Relaxed structures: TiNbAlC

One point defect at a time was put into TiNbAlC: Ti vacancy; Ti interstitial. The perfect cell has 32 atoms. Its lattice was held, and the atoms relaxed.

A neutral Ti vacancy in TiNbAlC (P-3m1), 32-atom cell, relaxed in PBEsol (Quantum ESPRESSO):
{"group": "P3m1", "cell": {"a": 6.125, "c": 13.766}, "sites": [["Al", "1a", 0, 0, 0.2443], ["Al", "1b", "1/3", "2/3", 0.7548], ["Al", "3d", 0.3258, 0.1629, 0.7554], ["Al", "3d", 0.5025, 0.005, 0.2454], ["C", "1c", "2/3", "1/3", 0.4999], ["C", "1c", "2/3", "1/3", 0.9978], ["C", "3d", 0.1668, 0.3336, 0.4997], ["C", "3d", 0.1729, 0.3459, 0.0031], ["Nb", "1a", 0, 0, 0.5887], ["Nb", "1b", "1/3", "2/3", 0.4093], ["Nb", "3d", 0.3337, 0.1668, 0.41], ["Nb", "3d", 0.5001, 0.0001, 0.5896], ["Ti", "1b", "1/3", "2/3", 0.0869], ["Ti", "3d", 0.0051, 0.5026, 0.9187], ["Ti", "3d", 0.3252, 0.1626, 0.0783]]}

A neutral Ti interstitial in TiNbAlC (P-3m1), 32-atom cell, relaxed in r2SCAN (VASP):
33
Lattice="6.1568 0 0 -3.0784 5.3319 0 0 0 13.863" pbc="T T T"
Ti -1.599 4.468 1.018
Ti 3.016 1.768 1.117
Ti -0.073 1.872 1.12
Ti 1.521 4.481 1.13
Al 1.504 2.703 3.34
Al 3.819 3.278 3.35
Al 0.782 0.398 3.362
Al 4.584 0.951 3.372
Ti -0.179 4.468 3.402
Nb 3.009 1.784 5.618
Nb -0.07 1.869 5.62
Nb 1.507 4.5 5.611
Nb -1.618 4.495 5.739
C 3.03 0.037 6.925
C 6.089 0.084 6.935
C 1.478 2.718 6.902
C 4.543 2.699 6.915
Nb 4.554 0.942 8.16
Nb 1.48 0.953 8.163
Nb -0.057 3.599 8.163
Nb 3.011 3.603 8.159
Al -0.056 1.819 10.411
Al 3.02 1.835 10.415
Al -1.6 4.489 10.411
Al 1.479 4.484 10.412
Ti 1.486 0.941 12.655
Ti 4.565 0.925 12.663
Ti -0.04 3.586 12.655
Ti 3.011 3.59 12.664
C 3.035 0.028 13.79
C 6.103 0.065 13.795
C 1.488 2.697 13.812
C 4.551 2.686 13.783

A neutral Ti interstitial in TiNbAlC (P-3m1), 32-atom cell, relaxed in PBEsol (Quantum ESPRESSO):
33
Lattice="6.1245 0 0 -3.0623 5.304 0 0 0 13.7664" pbc="T T T"
Ti -1.59 4.442 1.007
Ti 3.002 1.761 1.102
Ti -0.072 1.856 1.103
Ti 1.51 4.457 1.112
Al 0.779 0.4 3.335
Al 4.56 0.942 3.349
Al 1.49 2.701 3.313
Al 3.806 3.257 3.326
Ti -0.177 4.458 3.374
Nb 2.993 1.779 5.587
Nb -0.07 1.855 5.589
Nb 1.494 4.475 5.582
Nb -1.608 4.47 5.7
C 3.016 0.037 6.874
C 6.055 0.084 6.881
C 1.47 2.704 6.853
C 4.519 2.683 6.866
Nb 1.472 0.947 8.1
Nb 4.53 0.936 8.101
Nb -0.058 3.579 8.1
Nb 2.995 3.586 8.094
Al -0.056 1.808 10.344
Al 3.004 1.826 10.347
Al -1.591 4.465 10.344
Al 1.471 4.46 10.344
Ti 1.481 0.935 12.574
Ti 4.54 0.919 12.577
Ti -0.041 3.566 12.573
Ti 2.996 3.572 12.583
C 3.021 0.025 13.696
C 6.07 0.065 13.701
C 1.48 2.682 13.717
C 4.527 2.67 13.687
